Relaxed structures: MgCdSn2O6

In MgCdSn2O6, one Sn atom in 8 (site 1 of 2) was replaced by Al, V or Nb. All runs used one cell of 40 atoms, in which the atoms and the lattice relaxed.

Al substituting for Sn (site 1 of 2) in MgCdSn2O6 (R3), 1 in 8, spin-polarized, relaxed in r2SCAN:
{"group": "R3", "cell": {"a": 10.679, "c": 14.372}, "sites": [["Al", "3a", 0, 0, 0.1535], ["Cd", "3a", 0, 0, 0.3621], ["Cd", "9b", 0.1676, 0.3398, 0.7044], ["Mg", "3a", 0, 0, 0.6425], ["Mg", "9b", 0.1661, 0.8328, 0.9764], ["O", "9b", 0.0085, 0.8305, 0.577], ["O", "9b", 0.012, 0.3346, 0.5774], ["O", "9b", 0.0321, 0.167, 0.0887], ["O", "9b", 0.0335, 0.6802, 0.0832], ["O", "9b", 0.1464, 0.4648, 0.0839], ["O", "9b", 0.1522, 0.1442, 0.2407], ["O", "9b", 0.1543, 0.0193, 0.7511], ["O", "9b", 0.1646, 0.6768, 0.5767], ["Sn", "3a", 0, 0, 0.8508], ["Sn", "9b", 0.0017, 0.5014, 0.1532], ["Sn", "9b", 0.0083, 0.5045, 0.8511]]}

Al substituting for Sn (site 1 of 2) in MgCdSn2O6 (R3), 1 in 8, spin-polarized, relaxed in PBEsol:
{"group": "R3", "cell": {"a": 10.691, "c": 14.366}, "sites": [["Al", "3a", 0, 0, 0.1537], ["Cd", "3a", 0, 0, 0.362], ["Cd", "9b", 0.1676, 0.3401, 0.7046], ["Mg", "3a", 0, 0, 0.6422], ["Mg", "9b", 0, 0.5006, 0.6431], ["O", "9b", 0.0089, 0.8303, 0.5775], ["O", "9b", 0.0123, 0.3346, 0.5779], ["O", "9b", 0.0319, 0.1673, 0.0879], ["O", "9b", 0.0328, 0.6804, 0.0827], ["O", "9b", 0.1476, 0.4655, 0.0837], ["O", "9b", 0.1519, 0.1433, 0.2407], ["O", "9b", 0.1539, 0.0181, 0.7507], ["O", "9b", 0.1647, 0.6774, 0.5772], ["Sn", "3a", 0, 0, 0.8513], ["Sn", "9b", 0.0018, 0.5013, 0.1529], ["Sn", "9b", 0.0087, 0.5049, 0.8515]]}

V substituting for Sn (site 1 of 2) in MgCdSn2O6 (R3), 1 in 8, spin-polarized, relaxed in r2SCAN:
{"group": "R3", "cell": {"a": 10.706, "c": 14.388}, "sites": [["Cd", "3a", 0, 0, 0.365], ["Cd", "9b", 0.167, 0.3379, 0.7033], ["Mg", "3a", 0, 0, 0.6429], ["Mg", "9b", 0.1663, 0.8296, 0.9752], ["O", "9b", 0.011, 0.8334, 0.5765], ["O", "9b", 0.012, 0.3358, 0.5771], ["O", "9b", 0.0326, 0.1668, 0.0888], ["O", "9b", 0.0333, 0.6804, 0.0835], ["O", "9b", 0.1445, 0.4624, 0.0839], ["O", "9b", 0.1522, 0.15, 0.2418], ["O", "9b", 0.1538, 0.0192, 0.7512], ["O", "9b", 0.165, 0.6771, 0.5771], ["Sn", "3a", 0, 0, 0.8512], ["Sn", "9b", 0.0009, 0.5005, 0.1527], ["Sn", "9b", 0.0039, 0.5025, 0.8517], ["V", "3a", 0, 0, 0.1521]]}

Nb substituting for Sn (site 1 of 2) in MgCdSn2O6 (R3), 1 in 8, relaxed in r2SCAN:
{"group": "R3", "cell": {"a": 10.802, "c": 14.418}, "sites": [["Cd", "3a", 0, 0, 0.3716], ["Cd", "9b", 0.001, 0.5003, 0.3686], ["Mg", "3a", 0, 0, 0.6439], ["Mg", "9b", 0.1669, 0.8301, 0.9754], ["Nb", "3a", 0, 0, 0.1503], ["O", "9b", 0.0012, 0.8484, 0.2424], ["O", "9b", 0.0121, 0.3366, 0.5763], ["O", "9b", 0.0144, 0.8372, 0.5766], ["O", "9b", 0.0326, 0.171, 0.0861], ["O", "9b", 0.0344, 0.6817, 0.0847], ["O", "9b", 0.1445, 0.4636, 0.0838], ["O", "9b", 0.1531, 0.0202, 0.751], ["O", "9b", 0.1643, 0.677, 0.5773], ["Sn", "3a", 0, 0, 0.8523], ["Sn", "9b", 0.1671, 0.8328, 0.4855], ["Sn", "9b", 0.1678, 0.8315, 0.1864]]}

Nb substituting for Sn (site 1 of 2) in MgCdSn2O6 (R3), 1 in 8, relaxed in PBEsol:
{"group": "R3", "cell": {"a": 10.809, "c": 14.42}, "sites": [["Cd", "3a", 0, 0, 0.3725], ["Cd", "9b", 0.0006, 0.5, 0.3684], ["Mg", "3a", 0, 0, 0.6439], ["Mg", "9b", 0.167, 0.8297, 0.9752], ["Nb", "3a", 0, 0, 0.1504], ["O", "9b", 0.0014, 0.85, 0.2426], ["O", "9b", 0.0122, 0.3367, 0.5765], ["O", "9b", 0.0148, 0.8371, 0.5771], ["O", "9b", 0.032, 0.1699, 0.0857], ["O", "9b", 0.0339, 0.6822, 0.0843], ["O", "9b", 0.1454, 0.4638, 0.0833], ["O", "9b", 0.1526, 0.0188, 0.7506], ["O", "9b", 0.1641, 0.6774, 0.5779], ["Sn", "3a", 0, 0, 0.8528], ["Sn", "9b", 0.1671, 0.3343, 0.4851], ["Sn", "9b", 0.1675, 0.8314, 0.1868]]}
